Relaxed structures: LaBa2TaO6

Films of LaBa2TaO6 with (010) faces were cut to different thicknesses. Each has the bulk's composition, and bare surfaces. Indices refer to the conventional cell of the ordered crystal (C2/m). The in-plane lattice was held at the bulk's, and all atoms relaxed.

The (010) surface of LaBa2TaO6 (C2/m), 6.1 Å film, relaxed in PBEsol (Quantum ESPRESSO):
20
Lattice="8.5649 -0.0055 0 -0.087 6.1423 0 0 0 18.8478" pbc="T T F"
O 0.108 1.529 6.995
O 8.37 4.608 6.995
La 4.282 -0.003 7.705
Ta 0 0 8.05
Ba 6.667 3.002 8.075
Ba 1.811 3.135 8.075
O 6.551 0.209 8.194
O 1.927 5.927 8.194
O 4.122 1.696 9.063
O 4.355 4.441 9.063
O 0.117 1.373 9.785
O 8.361 4.764 9.785
O 6.253 2.854 10.653
O 2.225 3.283 10.653
Ba 6.137 0.061 10.773
Ta 4.239 3.068 10.798
Ba 2.341 6.076 10.773
La -0.044 3.071 11.143
O 4.131 1.54 11.853
O 4.347 4.597 11.853

The (010) surface of LaBa2TaO6 (C2/m), 9.1 Å film, relaxed in PBEsol (Quantum ESPRESSO):
30
Lattice="8.5649 -0.0055 0 -0.087 6.1423 0 0 0 21.8792" pbc="T T F"
O 0.147 1.543 6.684
O 8.331 4.594 6.684
Ta 0 0 7.74
Ba 6.766 3.009 7.892
Ba 1.711 3.128 7.892
O 6.547 0.296 7.988
O 1.93 5.84 7.988
La 4.282 -0.003 8.094
O 0.19 1.395 9.356
O 8.288 4.742 9.356
O 3.928 1.69 9.491
O 4.55 4.447 9.491
Ba 1.915 0.031 10.94
O 6.163 2.642 10.94
La -0.044 3.071 10.94
Ta 4.239 3.068 10.94
O 2.315 3.495 10.94
Ba 6.563 6.106 10.94
O 3.928 1.69 12.389
O 4.55 4.447 12.389
O 0.19 1.395 12.523
O 8.288 4.742 12.523
La 4.282 -0.003 13.785
O 6.547 0.296 13.891
O 1.93 5.84 13.891
Ba 6.766 3.009 13.987
Ba 1.711 3.128 13.987
Ta 0 0 14.139
O 0.147 1.543 15.195
O 8.331 4.594 15.195

The (010) surface of LaBa2TaO6 (C2/m), 12.1 Å film, relaxed in PBEsol (Quantum ESPRESSO):
40
Lattice="8.5649 -0.0055 0 -0.087 6.1423 0 0 0 24.9106" pbc="T T F"
O 0.148 1.528 6.808
O 8.33 4.608 6.808
Ta 0 0 7.863
La 4.282 -0.003 7.863
Ba 6.744 3.002 8.036
Ba 1.734 3.135 8.036
O 6.553 0.277 8.111
O 1.924 5.86 8.111
O 3.986 1.707 9.231
O 4.492 4.429 9.231
O 0.17 1.397 9.536
O 8.307 4.74 9.536
Ba 2.044 0.03 10.8
O 6.191 2.67 10.752
Ta 4.239 3.068 10.784
O 2.287 3.467 10.752
Ba 6.434 6.107 10.8
La -0.044 3.071 11.139
O 3.924 1.653 12.09
O 4.554 4.484 12.09
O 0.315 1.415 12.821
O 8.162 4.722 12.821
La 4.282 -0.003 13.772
Ta 0 0 14.126
Ba 2.195 3.038 14.111
Ba 6.283 3.099 14.111
O 6.613 0.393 14.158
O 1.865 5.744 14.158
O 4.069 1.671 15.375
O 4.409 4.465 15.375
O 0.253 1.361 15.679
O 8.225 4.776 15.679
O 6.25 2.786 16.8
O 2.227 3.351 16.8
Ba 6.06 0.061 16.875
Ba 2.418 6.076 16.875
La -0.044 3.071 17.048
Ta 4.239 3.068 17.047
O 4.091 1.54 18.102
O 4.387 4.597 18.102
